Relaxed structures: Al2SeS

In strained Al2SeS, one Se atom in 8 was replaced by P or Sb. All runs used one cell of 32 atoms, in which the atoms and the lattice normal to the strained plane relaxed.

Al2SeS (P-6m2), under -2.25% of biaxial strain in the (0001) plane, relaxed in PBE+D3(BJ) (VASP):
{"group": "P-6m2", "cell": {"a": 3.556, "c": 16.228}, "sites": [["Al", "2h", "1/3", "2/3", 0.421], ["Al", "2i", "2/3", "1/3", 0.0793], ["S", "2h", "1/3", "2/3", 0.1449], ["Se", "2i", "2/3", "1/3", 0.3437]]}

Al2SeS (P-6m2), under -2.25% of biaxial strain in the (0001) plane, relaxed in PBE+D3 (GPAW):
{"group": "P-6m2", "cell": {"a": 3.556, "c": 16.48}, "sites": [["Al", "2h", "1/3", "2/3", 0.422], ["Al", "2i", "2/3", "1/3", 0.0783], ["S", "2h", "1/3", "2/3", 0.1433], ["Se", "2i", "2/3", "1/3", 0.3457]]}

Al2SeS (P-6m2), under -2.25% of biaxial strain in the (0001) plane, relaxed in r2SCAN+D4 (VASP):
{"group": "P-6m2", "cell": {"a": 3.556, "c": 16.485}, "sites": [["Al", "2h", "1/3", "2/3", 0.4218], ["Al", "2i", "2/3", "1/3", 0.0784], ["S", "2h", "1/3", "2/3", 0.1417], ["Se", "2i", "2/3", "1/3", 0.3474]]}

P substituting for Se in Al2SeS (P-6m2), under -2.25% of biaxial strain in the (0001) plane, 1 in 8, spin-polarized, relaxed in PBE+D3(BJ) (VASP):
{"group": "P3m1", "cell": {"a": 7.111, "c": 16.007}, "sites": [["Al", "1a", 0, 0, 0.4191], ["Al", "1a", 0, 0, 0.579], ["Al", "1b", "1/3", "2/3", 0.0817], ["Al", "1b", "1/3", "2/3", 0.9208], ["Al", "3d", 0.0003, 0.5001, 0.5786], ["Al", "3d", 0.0164, 0.5082, 0.418], ["Al", "3d", 0.3343, 0.1671, 0.9207], ["Al", "3d", 0.3346, 0.1673, 0.0814], ["P", "1b", "1/3", "2/3", 0.3399], ["S", "1a", 0, 0, 0.1466], ["S", "1a", 0, 0, 0.8549], ["S", "3d", 0.0003, 0.5001, 0.8541], ["S", "3d", 0.0003, 0.5001, 0.1478], ["Se", "1b", "1/3", "2/3", 0.6573], ["Se", "3d", 0.3337, 0.1668, 0.6572], ["Se", "3d", 0.3353, 0.1677, 0.3424]]}

P substituting for Se in Al2SeS (P-6m2), under -2.25% of biaxial strain in the (0001) plane, 1 in 8, spin-polarized, relaxed in PBE+D3 (GPAW) (doubtful: this method may have relaxed the cell to another structure than the given one):
{"group": "P3m1", "cell": {"a": 7.111, "c": 16.411}, "sites": [["Al", "1a", 0, 0, 0.4189], ["Al", "1a", 0, 0, 0.577], ["Al", "1b", "1/3", "2/3", 0.0785], ["Al", "1b", "1/3", "2/3", 0.9212], ["Al", "3d", 0.3351, 0.1675, 0.9216], ["Al", "3d", 0.3352, 0.1676, 0.0789], ["Al", "3d", 0.5068, 0.0135, 0.5774], ["Al", "3d", 0.5077, 0.0153, 0.4198], ["P", "1b", "1/3", "2/3", 0.374], ["S", "1a", 0, 0, 0.1426], ["S", "1a", 0, 0, 0.8575], ["S", "3d", 0.0003, 0.5002, 0.8558], ["S", "3d", 0.0011, 0.5006, 0.1444], ["Se", "1b", "1/3", "2/3", 0.6447], ["Se", "3d", 0.33, 0.165, 0.6567], ["Se", "3d", 0.331, 0.1655, 0.3407]]}

P substituting for Se in Al2SeS (P-6m2), under -2.25% of biaxial strain in the (0001) plane, 1 in 8, spin-polarized, relaxed in r2SCAN+D4 (VASP) (doubtful: this method may have relaxed the cell to another structure than the given one):
{"group": "P3m1", "cell": {"a": 7.111, "c": 16.347}, "sites": [["Al", "1a", 0, 0, 0.4176], ["Al", "1a", 0, 0, 0.5765], ["Al", "1b", "1/3", "2/3", 0.0796], ["Al", "1b", "1/3", "2/3", 0.9216], ["Al", "3d", 0.3341, 0.167, 0.922], ["Al", "3d", 0.3341, 0.1671, 0.0801], ["Al", "3d", 0.5042, 0.0084, 0.5771], ["Al", "3d", 0.5058, 0.0115, 0.4187], ["P", "1b", "1/3", "2/3", 0.3707], ["S", "1a", 0, 0, 0.143], ["S", "1a", 0, 0, 0.8586], ["S", "3d", 0, 0.5, 0.8578], ["S", "3d", 0.0009, 0.5005, 0.1439], ["Se", "1b", "1/3", "2/3", 0.6463], ["Se", "3d", 0.3312, 0.1656, 0.6538], ["Se", "3d", 0.3321, 0.166, 0.3419]]}

Sb substituting for Se in Al2SeS (P-6m2), under -2.25% of biaxial strain in the (0001) plane, 1 in 8, spin-polarized, relaxed in PBE+D3(BJ) (VASP):
{"group": "P3m1", "cell": {"a": 7.111, "c": 16.511}, "sites": [["Al", "1a", 0, 0, 0.4259], ["Al", "1a", 0, 0, 0.5815], ["Al", "1b", "1/3", "2/3", 0.0745], ["Al", "1b", "1/3", "2/3", 0.9188], ["Al", "3d", 0.0012, 0.5006, 0.5835], ["Al", "3d", 0.0114, 0.5057, 0.4284], ["Al", "3d", 0.3312, 0.1656, 0.0746], ["Al", "3d", 0.3318, 0.1659, 0.9187], ["S", "1a", 0, 0, 0.141], ["S", "1a", 0, 0, 0.8533], ["S", "3d", 0.5002, 0.0003, 0.8546], ["S", "3d", 0.5006, 0.0012, 0.1387], ["Sb", "1b", "1/3", "2/3", 0.32], ["Se", "1b", "1/3", "2/3", 0.6603], ["Se", "3d", 0.3323, 0.1661, 0.6585], ["Se", "3d", 0.336, 0.168, 0.3513]]}

Sb substituting for Se in Al2SeS (P-6m2), under -2.25% of biaxial strain in the (0001) plane, 1 in 8, spin-polarized, relaxed in PBE+D3 (GPAW):
{"group": "P3m1", "cell": {"a": 7.111, "c": 16.794}, "sites": [["Al", "1a", 0, 0, 0.4277], ["Al", "1a", 0, 0, 0.5809], ["Al", "1b", "1/3", "2/3", 0.0729], ["Al", "1b", "1/3", "2/3", 0.9194], ["Al", "3d", 0.002, 0.501, 0.5827], ["Al", "3d", 0.013, 0.5065, 0.4297], ["Al", "3d", 0.3313, 0.1657, 0.0731], ["Al", "3d", 0.3319, 0.1659, 0.9194], ["S", "1a", 0, 0, 0.1387], ["S", "1a", 0, 0, 0.8548], ["S", "3d", 0.5002, 0.0003, 0.856], ["S", "3d", 0.5005, 0.001, 0.1365], ["Sb", "1b", "1/3", "2/3", 0.3227], ["Se", "1b", "1/3", "2/3", 0.6588], ["Se", "3d", 0.3325, 0.1663, 0.6565], ["Se", "3d", 0.3361, 0.168, 0.3542]]}

Sb substituting for Se in Al2SeS (P-6m2), under -2.25% of biaxial strain in the (0001) plane, 1 in 8, spin-polarized, relaxed in r2SCAN+D4 (VASP):
{"group": "P3m1", "cell": {"a": 7.111, "c": 16.8}, "sites": [["Al", "1a", 0, 0, 0.4276], ["Al", "1a", 0, 0, 0.5813], ["Al", "1b", "1/3", "2/3", 0.0732], ["Al", "1b", "1/3", "2/3", 0.9194], ["Al", "3d", 0.0004, 0.5002, 0.5828], ["Al", "3d", 0.0081, 0.504, 0.4297], ["Al", "3d", 0.3322, 0.1661, 0.0731], ["Al", "3d", 0.3325, 0.1663, 0.9193], ["S", "1a", 0, 0, 0.1365], ["S", "1a", 0, 0, 0.8566], ["S", "3d", 0.5001, 0.0001, 0.8573], ["S", "3d", 0.5005, 0.0009, 0.1351], ["Sb", "1b", "1/3", "2/3", 0.3254], ["Se", "1b", "1/3", "2/3", 0.6562], ["Se", "3d", 0.3324, 0.1662, 0.6553], ["Se", "3d", 0.3352, 0.1676, 0.3553]]}
